Relaxed structures: CoPdF4

Biaxial strain was applied to CoPdF4 in the (001) plane. Positive strain is tensile. Indices refer to the conventional cell of the ordered crystal (Cmmm). On the tetragonal axes of the simpler crystal in which Co and Pd aren't told apart, (001) is of the type {001}. The atoms and the rest of the lattice relaxed, so that the only stress is the imposed one.

CoPdF4 (Cmmm), +0.5% biaxial strain in the (001) plane, spin-polarized, relaxed in PBE (VASP):
{"group": "Cmmm", "cell": {"a": 7.017, "b": 7.066, "c": 3.224}, "sites": [["Co", "2a", 0, 0, 0], ["F", "4g", 0.2264, 0.5, 0], ["F", "4j", 0, 0.1844, 0.5], ["Pd", "2c", 0, 0.5, 0.5]]}

CoPdF4 (Cmmm), +1% biaxial strain in the (001) plane, spin-polarized, relaxed in PBE (VASP):
{"group": "Cmmm", "cell": {"a": 7.052, "b": 7.101, "c": 3.185}, "sites": [["Co", "2a", 0, 0, 0], ["F", "4g", 0.2202, 0.5, 0], ["F", "4j", 0, 0.1836, 0.5], ["Pd", "2c", 0, 0.5, 0.5]]}

CoPdF4 (Cmmm), +1.5% biaxial strain in the (001) plane, spin-polarized, relaxed in PBE (VASP) (doubtful):
{"group": "Cmmm", "cell": {"a": 7.087, "b": 7.136, "c": 3.168}, "sites": [["Co", "2a", 0, 0, 0], ["F", "4g", 0.2209, 0.5, 0], ["F", "4j", 0, 0.1836, 0.5], ["Pd", "2c", 0, 0.5, 0.5]]}

CoPdF4 (Cmmm), +1.5% biaxial strain in the (001) plane, other dimensions held, spin-polarized, relaxed in PBE (VASP):
{"group": "Cmmm", "cell": {"a": 7.087, "b": 7.136, "c": 3.221}, "sites": [["Co", "2a", 0, 0, 0], ["F", "4g", 0.2195, 0.5, 0], ["F", "4j", 0, 0.1823, 0.5], ["Pd", "2c", 0, 0.5, 0.5]]}
